Crystal record: AuPd2Sn (I-4m2)

AuPd2Sn was modelled from AuAg2Sn (I-4m2) by replacing Ag by Pd.

Method
Our DFT code relaxed the cell in r2SCAN, with our DFT code's soft PAW datasets, plane waves to 500 eV, Gaussian smearing of 0.1 eV. A copy was also relaxed with PBEsol (our DFT code).

Computing times, on virtual CPUs of a shared AMD EPYC server
Method | k-points | One run
r2SCAN (our DFT code) | 12×12×12 | 72 s on 1 CPU
PBEsol (our DFT code) | 12×12×12 | 52 s on 1 CPU
mBEEF (VASP) | 12×12×12 | not given
HSE06 (our DFT code) | 10×10×10 | 56 s on 8 CPUs
HISS+SOC (our DFT code) | 10×10×10 | 3 min on 16 CPUs
One run is the wall time to compute the 4-atom cell from scratch, at fixed geometry with those k-points, plus any analysis of its bands, orbitals and charges, which differs between methods.

The plasma energy is the unscreened one, from the bands' slopes on the Fermi surface, which was sampled on a fine grid of its own, and not on the k-mesh. It is not the plasmon's energy, which is shifted by transitions between bands. Among metals that have been measured, Drude fits to optical data mostly come within 10% of such values for simple and noble metals. They are up to about 40% lower for transition metals and their compounds, and lower still for strongly correlated ones. The mean over directions is a root mean square. Spin-orbit coupling can matter with Au: in tests on metals with 5d elements, it lowered the plasma energy by 5% typically and 17% at most. The product ρλ of resistivity and mean free path follows from the Fermi surface alone, which was sampled on a fine grid of its own, and not on the k-mesh. It assumes one mean free path λ for all electrons, and gives neither ρ nor λ by itself. The smaller it is, the less resistivity a thin film's or wire's surfaces add. As a guide to real films it is rough: among metals that have been measured, fits to resistivity against thickness match it for some, and are larger for most, at times tenfold. The mean over directions is a harmonic one. Spin-orbit coupling can matter with Au: in tests on W and Pt, it raised ρλ by 10 to 25%.

Structure
{"space_group": "I-4m2 (No. 119)", "abc_angstrom": [3.986, 3.986, 8.488], "angles": [90, 90, 90], "sites": [["Pd", "2a", 0, 0, 0], ["Pd", "2d", 0.5, 0, 0.25], ["Sn", "2c", 0, 0.5, 0.25], ["Au", "2b", 0, 0, 0.5]]}

Stability
At 0 K, PBEsol finds an imaginary vibration in a supercell of 256 atoms, which may only come from too few k-points.

Properties
Property | Method and value
Formation energy (eV/atom) | r2SCAN gives −0.326, PBEsol gives −0.367
Volume per atom (Å³) | r2SCAN gives 16.86, PBEsol gives 16.48
Drude plasma energy (mean over directions), in eV | r2SCAN gives 6.28, PBEsol gives 6.08
Resistivity times mean free path, ρλ (mean over directions), in 10⁻¹⁶ Ω m² | r2SCAN gives 10.8, PBEsol gives 10.8

It has no band gap in r2SCAN. It has none in HSE06 or HISS+SOC either.